Relaxed structures: PbMgCdSn2S5

The Cd and Sn atoms of PbMgCdSn2S5 were arranged in different patterns on the sites that they share. All patterns used one cell of 20 atoms with 6 of these sites, and the atoms and the lattice relaxed.

PbMgCdSn2S5 (Fmm2), I4mm order with 40% unlike pairs, relaxed in PBE:
{"group": "Fmm2", "cell": {"a": 5.758, "b": 5.78, "c": 28.324}, "sites": [["Cd", "4a", 0, 0, 0.2027], ["Mg", "4a", 0, 0, 0.7965], ["Pb", "4a", 0, 0, 0.9996], ["S", "4a", 0, 0, 0.1071], ["S", "4a", 0, 0, 0.2969], ["S", "4a", 0, 0, 0.5061], ["S", "4a", 0, 0, 0.7081], ["S", "4a", 0, 0, 0.8864], ["Sn", "4a", 0, 0, 0.3912], ["Sn", "4a", 0, 0, 0.6055]]}

PbMgCdSn2S5 (Fmm2), I4mm order with 0% unlike pairs, relaxed in PBE:
{"group": "Fmm2", "cell": {"a": 5.766, "b": 5.789, "c": 28.242}, "sites": [["Cd", "4a", 0, 0, 0.3964], ["Mg", "4a", 0, 0, 0.8024], ["Pb", "4a", 0, 0, 0.9951], ["S", "4a", 0, 0, 0.0993], ["S", "4a", 0, 0, 0.3031], ["S", "4a", 0, 0, 0.4938], ["S", "4a", 0, 0, 0.7117], ["S", "4a", 0, 0, 0.8914], ["Sn", "4a", 0, 0, 0.2072], ["Sn", "4a", 0, 0, 0.5997]]}
